Relaxed structures: MnFeTi2O6

In MnFeTi2O6, one Mn atom in 4 was replaced by Co or Cu. All runs used one cell of 40 atoms, in which the atoms and the lattice relaxed.

MnFeTi2O6 (R3), spin-polarized, relaxed in PBEsol:
{"group": "R3", "cell": {"a": 5.036, "c": 13.821}, "sites": [["Fe", "3a", 0, 0, 0.0016], ["Mn", "3a", 0, 0, 0.4993], ["O", "9b", 0.034, 0.6874, 0.7724], ["O", "9b", 0.0357, 0.3481, 0.2715], ["Ti", "3a", 0, 0, 0.2065], ["Ti", "3a", 0, 0, 0.7067]]}

Co substituting for Mn in MnFeTi2O6 (R3), 1 in 4, spin-polarized, relaxed in PBEsol:
{"group": "R3", "cell": {"a": 9.998, "c": 13.88}, "sites": [["Co", "3a", 0, 0, 0.5136], ["Fe", "3a", 0, 0, 0.995], ["Fe", "9b", 0.0072, 0.5007, 0.0033], ["Mn", "9b", 0.0035, 0.5019, 0.5006], ["O", "9b", 0.0018, 0.8441, 0.6086], ["O", "9b", 0.0026, 0.1785, 0.4399], ["O", "9b", 0.0059, 0.6824, 0.4393], ["O", "9b", 0.0065, 0.1584, 0.1045], ["O", "9b", 0.0066, 0.3218, 0.9368], ["O", "9b", 0.0067, 0.8214, 0.9362], ["O", "9b", 0.1736, 0.1555, 0.2708], ["O", "9b", 0.1752, 0.0175, 0.7718], ["Ti", "3a", 0, 0, 0.2042], ["Ti", "3a", 0, 0, 0.7073], ["Ti", "9b", 0.0007, 0.4996, 0.7056], ["Ti", "9b", 0.0149, 0.5082, 0.204]]}

Cu substituting for Mn in MnFeTi2O6 (R3), 1 in 4, spin-polarized, relaxed in PBEsol:
{"group": "R3", "cell": {"a": 10.067, "c": 13.809}, "sites": [["Cu", "3a", 0, 0, 0.4828], ["Fe", "3a", 0, 0, 0.9978], ["Fe", "9b", 0.0008, 0.5002, 0.0014], ["Mn", "9b", 0.0033, 0.5005, 0.4999], ["O", "9b", 0.0057, 0.6832, 0.4405], ["O", "9b", 0.0061, 0.191, 0.4387], ["O", "9b", 0.0075, 0.3224, 0.9378], ["O", "9b", 0.0077, 0.8231, 0.9374], ["O", "9b", 0.0079, 0.1576, 0.1056], ["O", "9b", 0.0105, 0.8469, 0.61], ["O", "9b", 0.1728, 0.0179, 0.7721], ["O", "9b", 0.1743, 0.1559, 0.2721], ["Ti", "3a", 0, 0, 0.2072], ["Ti", "3a", 0, 0, 0.7046], ["Ti", "9b", 0.0013, 0.5008, 0.7078], ["Ti", "9b", 0.0079, 0.5049, 0.2071]]}
